Computed properties of Sn3Sb2As (I4/mmm)

The starting structure is a calculated one from the Alexandria database (agm005835036).

Our DFT code relaxed the cell in r2SCAN, with our DFT code's soft PAW datasets, plane waves to 500 eV, Gaussian smearing of 0.1 eV. That geometry also served for all-electron LDA (FLEUR). A copy was also relaxed with PBEsol (our DFT code) and the machine-learned potential PET-OMAD-S.

Computing times, on virtual CPUs of a shared Intel Xeon server
Method | k-points | One run
r2SCAN (our DFT code) | 10×10×10 | 2 min on 1 CPU
r2SCAN (VASP) | 10×10×10 | not given
PBEsol (our DFT code) | 10×10×10 | 83 s on 1 CPU
LDA (FLEUR) | 10×10×10 | not given
SCAN+rVV10 (VASP) | 10×10×10 | not given
r2SCAN+SOC (our DFT code) | 10×10×10 | 2.2 min on 2 CPUs
HSE06 (our DFT code) | 10×10×10 | 77 s on 16 CPUs
HSE12 (our DFT code) | 10×10×10 | 72 s on 16 CPUs
PET-OMAD-S | n/a | under 1 s on 1 CPU
One run is the wall time to compute the 6-atom cell from scratch, at fixed geometry with those k-points, plus any analysis of its bands, orbitals and charges, which differs between methods.

The density of states is a broadened average over interpolated bands, and can be 20% or more from the value at the Fermi level itself.

Formation energy (eV/atom): r2SCAN gives 0.022, PBEsol gives −0.034, PET-OMAD-S gives −0.033
Volume per atom (Å³): r2SCAN gives 27.26, PBEsol gives 26.64, PET-OMAD-S gives 26.57
Bulk modulus (GPa): PBEsol gives 63, PET-OMAD-S gives 58
Density of states at E_F (states/eV per atom): r2SCAN gives 0.39, PBEsol gives 0.44, LDA gives 0.47
Shear modulus (GPa): PBEsol gives 30, PET-OMAD-S gives 26
Debye temperature from elasticity (K): PBEsol gives 231, PET-OMAD-S gives 214
Highest phonon at Γ (cm⁻¹): PBEsol gives 145, PET-OMAD-S gives 139

It has no band gap in r2SCAN. It has none in HSE06 or HSE12 either.

At 0 K, PBEsol finds it unstable, with imaginary vibration at the zone centre (down to 44i cm⁻¹). In r2SCAN it is unstable against its elements.

The crystal is tetragonal (I4/mmm). Its primitive cell in extended XYZ format, in Å:
6
Lattice="4.2614 0 0 0 4.2614 0 2.1307 2.1307 9.0065" pbc="T T T"
As 2.131 2.131 0
Sn 0 0 0
Sn 4.261 4.261 6.163
Sn 2.131 2.131 2.843
Sb 4.261 4.261 3.023
Sb 2.131 2.131 5.983